Cd8SO4SeTe2 (Pm)

This crystal was derived from Cd8S5SeTe2 (Pmm2; itself made from CdS by substitution) by replacing 80% of the S by O in an ordered pattern.

Method
The geometry is from r2SCAN (VASP, 520 eV cutoff) under symmetry constraints. Values from PBEsol (VASP) follow a separate relaxation.

Computing times, on virtual CPUs of a shared Intel Xeon server
Method | k-points | One run
r2SCAN (VASP) | 7×4×3 | 3.6 min on 12 CPUs
PBEsol (VASP) | 7×4×3 | 2.8 min on 6 CPUs
HSE06 (VASP) | 4×2×2 | 27 min on 16 CPUs
One run is the wall time to compute the 16-atom cell from scratch, at fixed geometry with those k-points, plus any analysis of its bands, orbitals and charges, which differs between methods.

The formation energy's elemental references include the S8 molecule.

Structure
Monoclinic, Pm (No. 6), with a = 8.483 Å, b = 4.168 Å, c = 10.058 Å, β = 90.1°
O 1a (0.261, 0, 0.3404), 1b (0.004, 1/2, 0.1628), 1b (0.498, 1/2, 0.1716), 1b (0.486, 1/2, 0.5830)
S 1a (0.739, 0, 0.3719)
Se 1b (0.013, 1/2, 0.5996)
Cd 1a (0.996, 0, 0.0629), 1b (0.289, 1/2, 0.7254), 1a (0.032, 0, 0.4453), 1a (0.466, 0, 0.4788), 1b (0.251, 1/2, 0.2475), 1b (0.752, 1/2, 0.2348), 1a (0.503, 0, 0.0888), 1b (0.713, 1/2, 0.6962)
Te 1a (0.260, 0, 0.9038), 1a (0.737, 0, 0.8871)

Properties
Property | Method and value
Formation energy (eV/atom) | r2SCAN gives −0.803, PBEsol gives −0.642
Volume per atom (Å³) | r2SCAN gives 22.23, PBEsol gives 22.04

It has no band gap in r2SCAN. The machine-learned potential SevenNet-0 has no result, as it relaxes the crystal to another structure.